Relaxed structures: Hg4Se3S

Hydrostatic pressure was applied to Hg4Se3S. The atoms and the lattice relaxed at each pressure.

Hg4Se3S (Amm2), relaxed in SG4 (VASP):
{"group": "Amm2", "cell": {"a": 4.288, "b": 10.6, "c": 10.436}, "sites": [["Hg", "2b", 0.5, 0, 0.3179], ["Hg", "2b", 0.5, 0, 0.6927], ["Hg", "4d", 0, 0.1808, 0.9936], ["S", "2a", 0, 0, 0.822], ["Se", "2a", 0, 0, 0.1749], ["Se", "4e", 0.5, 0.1773, 0.5026]]}

Hg4Se3S (Amm2), relaxed in vdW-DF-cx (SIESTA):
{"group": "Amm2", "cell": {"a": 4.411, "b": 10.544, "c": 10.378}, "sites": [["Hg", "2b", 0.5, 0, 0.3183], ["Hg", "2b", 0.5, 0, 0.6929], ["Hg", "4d", 0, 0.1806, 0.9921], ["S", "2a", 0, 0, 0.8175], ["Se", "2a", 0, 0, 0.1795], ["Se", "4e", 0.5, 0.1819, 0.5038]]}

Hg4Se3S (Amm2), at 1 GPa, relaxed in r2SCAN (our DFT code):
{"group": "Amm2", "cell": {"a": 4.332, "b": 10.538, "c": 10.345}, "sites": [["Hg", "2b", 0.5, 0, 0.3174], ["Hg", "2b", 0.5, 0, 0.6936], ["Hg", "4d", 0, 0.1816, 0.9931], ["S", "2a", 0, 0, 0.8188], ["Se", "2a", 0, 0, 0.1778], ["Se", "4e", 0.5, 0.1804, 0.503]]}

Hg4Se3S (Amm2), at 1 GPa, relaxed in PBEsol (our DFT code):
{"group": "Amm2", "cell": {"a": 4.276, "b": 10.48, "c": 10.301}, "sites": [["Hg", "2b", 0.5, 0, 0.3172], ["Hg", "2b", 0.5, 0, 0.6938], ["Hg", "4d", 0, 0.1816, 0.9931], ["S", "2a", 0, 0, 0.8211], ["Se", "2a", 0, 0, 0.1757], ["Se", "4e", 0.5, 0.1782, 0.503]]}

Hg4Se3S (Amm2), at 2 GPa, relaxed in r2SCAN (our DFT code):
{"group": "Amm2", "cell": {"a": 4.331, "b": 10.444, "c": 10.24}, "sites": [["Hg", "2b", 0.5, 0, 0.317], ["Hg", "2b", 0.5, 0, 0.6944], ["Hg", "4d", 0, 0.1822, 0.9926], ["S", "2a", 0, 0, 0.8178], ["Se", "2a", 0, 0, 0.1787], ["Se", "4e", 0.5, 0.1813, 0.5034]]}

Hg4Se3S (Amm2), at 2 GPa, relaxed in PBEsol (our DFT code):
{"group": "Amm2", "cell": {"a": 4.272, "b": 10.393, "c": 10.205}, "sites": [["Hg", "2b", 0.5, 0, 0.3168], ["Hg", "2b", 0.5, 0, 0.6945], ["Hg", "4d", 0, 0.1822, 0.9927], ["S", "2a", 0, 0, 0.8203], ["Se", "2a", 0, 0, 0.1764], ["Se", "4e", 0.5, 0.1789, 0.5033]]}

Hg4Se3S (Amm2), at 3 GPa, relaxed in r2SCAN (our DFT code):
{"group": "Amm2", "cell": {"a": 4.335, "b": 10.35, "c": 10.131}, "sites": [["Hg", "2b", 0.5, 0, 0.3164], ["Hg", "2b", 0.5, 0, 0.6953], ["Hg", "4d", 0, 0.1829, 0.9922], ["S", "2a", 0, 0, 0.8165], ["Se", "2a", 0, 0, 0.1798], ["Se", "4e", 0.5, 0.1825, 0.5038]]}

Hg4Se3S (Amm2), at 3 GPa, relaxed in PBEsol (our DFT code):
{"group": "Amm2", "cell": {"a": 4.271, "b": 10.309, "c": 10.11}, "sites": [["Hg", "2b", 0.5, 0, 0.3163], ["Hg", "2b", 0.5, 0, 0.6953], ["Hg", "4d", 0, 0.1828, 0.9923], ["S", "2a", 0, 0, 0.8193], ["Se", "2a", 0, 0, 0.1772], ["Se", "4e", 0.5, 0.1798, 0.5037]]}

Hg4Se3S (Amm2), at 4 GPa, relaxed in r2SCAN (our DFT code):
{"group": "Amm2", "cell": {"a": 4.345, "b": 10.258, "c": 10.02}, "sites": [["Hg", "2b", 0.5, 0, 0.3159], ["Hg", "2b", 0.5, 0, 0.6963], ["Hg", "4d", 0, 0.1837, 0.9916], ["S", "2a", 0, 0, 0.815], ["Se", "2a", 0, 0, 0.1811], ["Se", "4e", 0.5, 0.184, 0.5042]]}

Hg4Se3S (Amm2), at 4 GPa, relaxed in PBEsol (our DFT code):
{"group": "Amm2", "cell": {"a": 4.276, "b": 10.224, "c": 10.013}, "sites": [["Hg", "2b", 0.5, 0, 0.3158], ["Hg", "2b", 0.5, 0, 0.6962], ["Hg", "4d", 0, 0.1835, 0.9918], ["S", "2a", 0, 0, 0.8181], ["Se", "2a", 0, 0, 0.1781], ["Se", "4e", 0.5, 0.1808, 0.5041]]}

Hg4Se3S (Amm2), at 4 GPa, relaxed in SG4 (VASP):
{"group": "Amm2", "cell": {"a": 4.277, "b": 10.252, "c": 10.047}, "sites": [["Hg", "2b", 0.5, 0, 0.3161], ["Hg", "2b", 0.5, 0, 0.6958], ["Hg", "4d", 0, 0.1832, 0.9919], ["S", "2a", 0, 0, 0.8185], ["Se", "2a", 0, 0, 0.1778], ["Se", "4e", 0.5, 0.1804, 0.5041]]}

Hg4Se3S (Amm2), at 4 GPa, relaxed in vdW-DF-cx (SIESTA):
{"group": "Amm2", "cell": {"a": 4.465, "b": 10.137, "c": 9.861}, "sites": [["Hg", "2b", 0.5, 0, 0.3161], ["Hg", "2b", 0.5, 0, 0.6977], ["Hg", "4d", 0, 0.1839, 0.9896], ["S", "2a", 0, 0, 0.81], ["Se", "2a", 0, 0, 0.1852], ["Se", "4e", 0.5, 0.1884, 0.5059]]}
